Relaxed structures: Mg2SiO4

Hydrostatic pressure was applied to Mg2SiO4. The atoms and the lattice relaxed at each pressure.

Mg2SiO4 (Pnma), relaxed in PBEsol (VASP):
{"group": "Pnma", "cell": {"a": 10.193, "b": 5.98, "c": 4.763}, "sites": [["Mg", "4a", 0, 0, 0], ["Mg", "4c", 0.2234, 0.25, 0.5085], ["O", "4c", 0.0542, 0.25, 0.2777], ["O", "4c", 0.0917, 0.75, 0.2315], ["O", "8d", 0.1634, 0.5317, 0.7241], ["Si", "4c", 0.0938, 0.75, 0.5731]]}

Mg2SiO4 (Pnma), at 1.5 GPa, relaxed in PBEsol (VASP):
{"group": "Pnma", "cell": {"a": 10.142, "b": 5.956, "c": 4.75}, "sites": [["Mg", "4a", 0, 0, 0], ["Mg", "4c", 0.2236, 0.25, 0.5088], ["O", "4c", 0.0547, 0.25, 0.2776], ["O", "4c", 0.0918, 0.75, 0.2311], ["O", "8d", 0.1637, 0.5312, 0.7247], ["Si", "4c", 0.0939, 0.75, 0.573]]}

Mg2SiO4 (Pnma), at 3 GPa, relaxed in PBEsol (VASP):
{"group": "Pnma", "cell": {"a": 10.093, "b": 5.933, "c": 4.739}, "sites": [["Mg", "4a", 0, 0, 0], ["Mg", "4c", 0.2238, 0.25, 0.5091], ["O", "4c", 0.0551, 0.25, 0.2775], ["O", "4c", 0.0918, 0.75, 0.2308], ["O", "8d", 0.1641, 0.5307, 0.7254], ["Si", "4c", 0.0941, 0.75, 0.573]]}

Mg2SiO4 (Pnma), at 4.5 GPa, relaxed in PBEsol (VASP):
{"group": "Pnma", "cell": {"a": 10.047, "b": 5.912, "c": 4.727}, "sites": [["Mg", "4a", 0, 0, 0], ["Mg", "4c", 0.224, 0.25, 0.5094], ["O", "4c", 0.0555, 0.25, 0.2773], ["O", "4c", 0.0918, 0.75, 0.2305], ["O", "8d", 0.1644, 0.5302, 0.726], ["Si", "4c", 0.0942, 0.75, 0.573]]}

Mg2SiO4 (Pnma), at 6 GPa, relaxed in PBEsol (VASP):
{"group": "Pnma", "cell": {"a": 10.003, "b": 5.891, "c": 4.717}, "sites": [["Mg", "4a", 0, 0, 0], ["Mg", "4c", 0.2241, 0.25, 0.5097], ["O", "4c", 0.0558, 0.25, 0.2772], ["O", "4c", 0.0918, 0.75, 0.2303], ["O", "8d", 0.1646, 0.5298, 0.7266], ["Si", "4c", 0.0943, 0.75, 0.573]]}
